Relaxed structures: TaNbP2

In TaNbP2, one Ta atom in 9 was replaced by Ti or Mo. All runs used one cell of 36 atoms, in which the atoms and the lattice relaxed.

Ti substituting for Ta in TaNbP2 (P-6m2), 1 in 9, relaxed in PBEsol (VASP):
{"group": "R3m", "cell": {"a": 9.855, "c": 19.912}, "sites": [["Nb", "3a", 0, 0, 0.1666], ["Nb", "3a", 0, 0, 0.5002], ["Nb", "3a", 0, 0, 0.8333], ["Nb", "18c", 0.0006, 0.3339, 0.8333], ["P", "9b", 0.11, 0.22, 0.0832], ["P", "9b", 0.11, 0.2201, 0.9167], ["P", "9b", 0.1104, 0.5552, 0.25], ["P", "9b", 0.1106, 0.5553, 0.4165], ["P", "9b", 0.111, 0.222, 0.2499], ["P", "9b", 0.1111, 0.2222, 0.417], ["Ta", "3a", 0, 0, 0.3335], ["Ta", "3a", 0, 0, 0.6666], ["Ta", "18c", 0.0004, 0.3336, 0], ["Ti", "3a", 0, 0, 0]]}

Mo substituting for Ta in TaNbP2 (P-6m2), 1 in 9, relaxed in PBEsol (VASP):
{"group": "R3m", "cell": {"a": 9.85, "c": 19.856}, "sites": [["Mo", "3a", 0, 0, 0], ["Nb", "3a", 0, 0, 0.167], ["Nb", "3a", 0, 0, 0.4998], ["Nb", "3a", 0, 0, 0.8332], ["Nb", "18c", 0.0003, 0.3342, 0.5], ["P", "9b", 0.11, 0.22, 0.9175], ["P", "9b", 0.11, 0.22, 0.0825], ["P", "9b", 0.1104, 0.5552, 0.0834], ["P", "9b", 0.1109, 0.5554, 0.9167], ["P", "9b", 0.1109, 0.2218, 0.7499], ["P", "9b", 0.111, 0.5555, 0.2499], ["Ta", "3a", 0, 0, 0.3335], ["Ta", "3a", 0, 0, 0.6665], ["Ta", "18c", 0.0003, 0.3327, 0]]}
